Relaxed structures: NaSi2N3

One point defect at a time was put into NaSi2N3: N vacancy (5-fold site); N vacancy (3-fold site); Na vacancy. The perfect cell has 36 atoms. Its lattice was held, and the atoms relaxed.

NaSi2N3 (Cm), relaxed in r2SCAN (VASP):
{"group": "Cm", "cell": {"a": 5.484, "b": 9.454, "c": 4.872, "beta": 90.0}, "sites": [["N", "2a", 0.2268, 0, 0.5304], ["N", "2a", 0.2734, 0.5, 0.0304], ["N", "4b", 0.1255, 0.2191, 0.1403], ["N", "4b", 0.3747, 0.2809, 0.6403], ["Na", "2a", 0.1631, 0.5, 0.5158], ["Na", "2a", 0.3359, 0, 0.0165], ["Si", "4b", 0.154, 0.1707, 0.4879], ["Si", "4b", 0.3462, 0.3293, 0.9879]]}

NaSi2N3 (started in Cm), relaxed in PBEsol (VASP) (doubtful: it relaxed to a cell whose proportions differ from the given one's by over 8%):
{"group": "Cmc2_1", "cell": {"a": 9.493, "b": 5.503, "c": 4.882}, "sites": [["N", "4a", 0, 0.2272, 0.5317], ["N", "8b", 0.2191, 0.1255, 0.1402], ["Na", "4a", 0, 0.3363, 0.0146], ["Si", "8b", 0.1706, 0.1538, 0.4882]]}

A neutral N vacancy (5-fold site) in NaSi2N3 (Cm), 36-atom cell, spin-polarized, relaxed in r2SCAN (VASP):
35
Lattice="-4.7272 2.7422 -4.8718 4.7272 2.7422 -4.8718 0 -5.4845 -4.8718" pbc="T T T"
N 0 1.287 -12.415
N -2.673 -2.034 -10.425
N 2.673 -2.034 -10.425
N -1.945 0.68 -10.43
N 1.945 0.68 -10.43
N 0 -1.346 -9.866
N 0 4.251 -9.885
Na 0 1.889 -9.795
Si -1.589 -0.867 -9.68
Si 1.589 -0.867 -9.68
N -2.66 -3.424 -7.993
N 2.66 -3.424 -7.993
N -2.066 -0.692 -7.987
N 2.066 -0.692 -7.987
N -2.625 2.066 -7.987
N 2.625 2.066 -7.987
Na 0 -1.815 -7.36
N 0 1.206 -7.428
Na 0 3.61 -7.381
Si -3.137 -1.894 -7.267
Si 3.137 -1.894 -7.267
Si -1.62 0.836 -7.237
Si 1.62 0.836 -7.237
N -2.107 0.692 -5.558
N 2.107 0.692 -5.558
Na 0 -3.569 -4.963
Na 0 1.789 -4.939
Si -1.663 -0.874 -4.834
Si 1.663 -0.874 -4.834
Si -3.121 1.916 -4.812
Si 3.121 1.916 -4.812
N 0 1.239 -2.589
Na 0 -1.805 -2.493
Si -1.621 0.85 -2.38
Si 1.621 0.85 -2.38

A neutral N vacancy (5-fold site) in NaSi2N3 (Cm), 36-atom cell, spin-polarized, relaxed in PBEsol (VASP) (doubtful: it relaxed to a cell whose proportions differ from the given one's by over 8%):
35
Lattice="-4.7467 2.7514 -4.8822 4.7467 2.7514 -4.8822 0 -5.5027 -4.8822" pbc="T T T"
N 0 1.294 -12.448
N -1.957 0.684 -10.45
N 1.957 0.684 -10.45
N -2.685 -2.04 -10.446
N 2.685 -2.04 -10.446
N 0 -1.349 -9.892
N 0 4.26 -9.909
Na 0 1.89 -9.805
Si -1.597 -0.868 -9.702
Si 1.597 -0.868 -9.702
N -2.67 -3.436 -8.008
N 2.67 -3.436 -8.008
N -2.075 -0.695 -8.003
N 2.075 -0.695 -8.003
N -2.64 2.071 -8.005
N 2.64 2.071 -8.005
Na 0 -1.825 -7.383
N 0 1.213 -7.448
Na 0 3.623 -7.385
Si -3.15 -1.901 -7.283
Si 3.15 -1.901 -7.283
Si -1.626 0.839 -7.254
Si 1.626 0.839 -7.254
N -2.113 0.696 -5.567
N 2.113 0.696 -5.567
Na 0 -3.583 -4.974
Na 0 1.802 -4.948
Si -1.657 -0.876 -4.848
Si 1.657 -0.876 -4.848
Si -3.135 1.923 -4.822
Si 3.135 1.923 -4.822
N 0 1.246 -2.602
Na 0 -1.815 -2.489
Si -1.627 0.851 -2.387
Si 1.627 0.851 -2.387

A neutral N vacancy (3-fold site) in NaSi2N3 (Cm), 36-atom cell, spin-polarized, relaxed in r2SCAN (VASP):
35
Lattice="-4.7272 2.7422 -4.8718 4.7272 2.7422 -4.8718 0 -5.4845 -4.8718" pbc="T T T"
N 0.069 1.361 -12.301
N -2.644 -2.091 -10.461
N -2.086 0.65 -10.54
N 2.624 -2.054 -10.41
N 2.083 0.695 -10.434
N 0.002 -1.232 -9.935
Na -0.021 1.848 -9.825
N -0.035 4.256 -9.765
Si -1.613 -0.853 -9.739
Si 1.605 -0.818 -9.699
N -2.646 -3.424 -7.978
N -2.014 -0.711 -8.027
N 2.057 -0.663 -8.004
N -2.68 1.958 -8.021
N 2.649 2.056 -7.986
Na 0.016 -1.859 -7.387
Si 3.19 -1.853 -7.376
N -0.002 1.256 -7.427
Na 0.005 3.626 -7.369
Si -3.071 -1.874 -7.255
Si -1.608 0.812 -7.252
Si 1.614 0.862 -7.213
N -2.106 0.67 -5.561
N 2.087 0.702 -5.513
Na 0.018 -3.646 -4.964
N -0.006 -1.238 -5.043
Si 1.618 -0.87 -4.859
Na -0.029 1.829 -4.95
Si -1.617 -0.848 -4.808
Si -3.124 1.887 -4.79
Si 3.078 1.968 -4.625
N -0.008 1.213 -2.575
Na -0.031 -1.785 -2.446
Si -1.633 0.833 -2.356
Si 1.604 0.768 -2.434

A neutral N vacancy (3-fold site) in NaSi2N3 (Cm), 36-atom cell, spin-polarized, relaxed in PBEsol (VASP) (doubtful: it relaxed to a cell whose proportions differ from the given one's by over 8%):
35
Lattice="-4.7467 2.7514 -4.8822 4.7467 2.7514 -4.8822 0 -5.5027 -4.8822" pbc="T T T"
N 0.069 1.369 -12.332
N -2.098 0.651 -10.567
N -2.653 -2.098 -10.489
N 2.091 0.698 -10.456
N 2.634 -2.064 -10.427
N 0.001 -1.238 -9.963
Si -1.621 -0.854 -9.763
Na -0.023 1.859 -9.841
N -0.04 4.272 -9.779
Si 1.611 -0.82 -9.72
N -2.654 -3.436 -7.993
N -2.023 -0.714 -8.046
N 2.065 -0.667 -8.02
N -2.691 1.964 -8.04
N 2.661 2.062 -8.002
Na 0.02 -1.867 -7.4
Si 3.203 -1.865 -7.396
N -0.002 1.262 -7.448
Na 0.013 3.632 -7.376
Si -3.084 -1.882 -7.272
Si -1.615 0.813 -7.268
Si 1.621 0.863 -7.228
N -2.119 0.673 -5.573
N 2.097 0.706 -5.523
N -0.007 -1.243 -5.062
Na 0.021 -3.655 -4.972
Na -0.029 1.837 -4.955
Si 1.624 -0.873 -4.874
Si -1.624 -0.849 -4.819
Si -3.14 1.896 -4.8
Si 3.085 1.973 -4.621
N -0.006 1.219 -2.586
Na -0.032 -1.791 -2.442
Si -1.637 0.834 -2.359
Si 1.616 0.775 -2.449

A neutral Na vacancy in NaSi2N3 (Cm), 36-atom cell, spin-polarized, relaxed in r2SCAN (VASP):
35
Lattice="-4.7272 2.7422 -4.8718 4.7272 2.7422 -4.8718 0 -5.4845 -4.8718" pbc="T T T"
N 0 1.211 -12.32
N -2.641 -2.06 -10.431
N 2.641 -2.06 -10.431
N -2.089 0.682 -10.437
N 2.089 0.682 -10.437
N 0 -1.185 -9.948
N 0 4.231 -9.881
Na 0 1.813 -9.822
Si -1.609 -0.845 -9.675
Si 1.609 -0.845 -9.675
N -2.644 -3.433 -8.005
N 2.644 -3.433 -8.005
N -2.104 -0.67 -8.01
N 2.104 -0.67 -8.01
N -2.61 2.062 -8.003
N 2.61 2.062 -8.003
N 0 1.249 -7.441
Na 0 3.638 -7.385
Si -3.091 -1.901 -7.258
Si 3.091 -1.901 -7.258
Si -1.603 0.824 -7.249
Si 1.603 0.824 -7.249
N -2.074 0.683 -5.562
N 2.074 0.683 -5.562
Na 0 -3.567 -5.051
N 0 -1.219 -4.905
Si -1.624 -0.846 -4.816
Si 1.624 -0.846 -4.816
Si -3.109 1.896 -4.82
Na 0 1.928 -4.821
Si 3.109 1.896 -4.82
N 0 1.133 -2.563
Na 0 -1.851 -2.513
Si -1.626 0.839 -2.379
Si 1.626 0.839 -2.379

A neutral Na vacancy in NaSi2N3 (Cm), 36-atom cell, spin-polarized, relaxed in PBEsol (VASP) (doubtful: it relaxed to a cell whose proportions differ from the given one's by over 8%):
35
Lattice="-4.7467 2.7514 -4.8822 4.7467 2.7514 -4.8822 0 -5.5027 -4.8822" pbc="T T T"
N 0 1.216 -12.352
N -2.651 -2.066 -10.453
N 2.651 -2.066 -10.453
N -2.096 0.684 -10.458
N 2.096 0.684 -10.458
N 0 -1.196 -9.975
N 0 4.243 -9.904
Na 0 1.828 -9.835
Si -1.615 -0.847 -9.697
Si 1.615 -0.847 -9.697
N -2.654 -3.444 -8.021
N 2.654 -3.444 -8.021
N -2.115 -0.672 -8.026
N 2.115 -0.672 -8.026
N -2.616 2.069 -8.019
N 2.616 2.069 -8.019
N 0 1.252 -7.461
Na 0 3.648 -7.398
Si -3.105 -1.908 -7.274
Si 3.105 -1.908 -7.274
Si -1.609 0.826 -7.264
Si 1.609 0.826 -7.264
N -2.084 0.685 -5.573
N 2.084 0.685 -5.573
Na 0 -3.567 -5.064
N 0 -1.223 -4.922
Si -1.628 -0.849 -4.826
Si 1.628 -0.849 -4.826
Si -3.122 1.904 -4.831
Na 0 1.937 -4.824
Si 3.122 1.904 -4.831
N 0 1.132 -2.572
Na 0 -1.854 -2.515
Si -1.632 0.838 -2.385
Si 1.632 0.838 -2.385
